Orthorhombic InGa3PNBi2 from first principles

InGa3PNBi2 was modelled from InGa3P2As2 (P-4m2; itself made from GaAs by substitution) by making a 1 + 1 superlattice of P and N (100) planes (on the ordered crystal's own axes), then replacing As by Bi.

How was it computed?
VASP relaxed the cell in r2SCAN, with PBE PAW potentials (N, P, Ga_d, In_d, Bi_d), a 520 eV cutoff, Gaussian smearing of 0.1 eV. A copy was also relaxed with PBEsol (VASP) and the machine-learned potential PET-OMAD-S.

Computing times, on virtual CPUs of a shared Intel Xeon server
Method | k-points | One run
r2SCAN (VASP) | 10×10×4 | 3.8 min on 6 CPUs
PBEsol (VASP) | 10×10×4 | 2.6 min on 4 CPUs
revTPSS (VASP) | 10×10×4 | 9.8 min on 4 CPUs
HSE06 (VASP) | 6×6×2 | 37 min on 16 CPUs
PET-OMAD-S | n/a | under 1 s on 1 CPU
One run is the wall time to compute the 8-atom cell from scratch, at fixed geometry with those k-points, plus any analysis of its bands, orbitals and charges, which differs between methods.

The cell's proportions changed by 58% as it relaxed. A machine-learned potential finds that this structure, once disturbed, distorts and gains at least 25 meV per atom. The formation energy's elemental references include orthorhombic P. The density of states is a broadened average over interpolated bands, and can be 20% or more from the value at the Fermi level itself.

Where are the atoms?
The crystal is orthorhombic (Pmm2). Its primitive cell in extended XYZ format, in Å:
8
Lattice="-3.4922 0 0 0 0 -3.497 0 -15.656 0" pbc="T T T"
N -1.746 -1.363 0
P 0 -14.49 -1.748
Ga 0 -13.043 0
Ga -1.746 -0.326 -1.748
Ga 0 -2.392 0
Bi 0 -4.566 -1.748
Bi -1.746 -10.904 0
In -1.746 -7.711 -1.748

What does the calculation predict?
Formation energy (eV/atom): r2SCAN gives −0.063, PBEsol gives −0.035, PET-OMAD-S gives −0.032
Volume per atom (Å³): r2SCAN gives 23.90, PBEsol gives 23.17, PET-OMAD-S gives 23.01
Density of states at E_F (states/eV per atom): r2SCAN gives 0.20, PBEsol gives 0.23

It has no band gap in r2SCAN, and the states at the Fermi level are mainly Bi p and In p. r2SCAN-L in the program VASP has no result, as it failed a test of convergence.

What is known of its stability?
At 0 K, PET-OMAD-S finds a vibration that is very soft or unstable.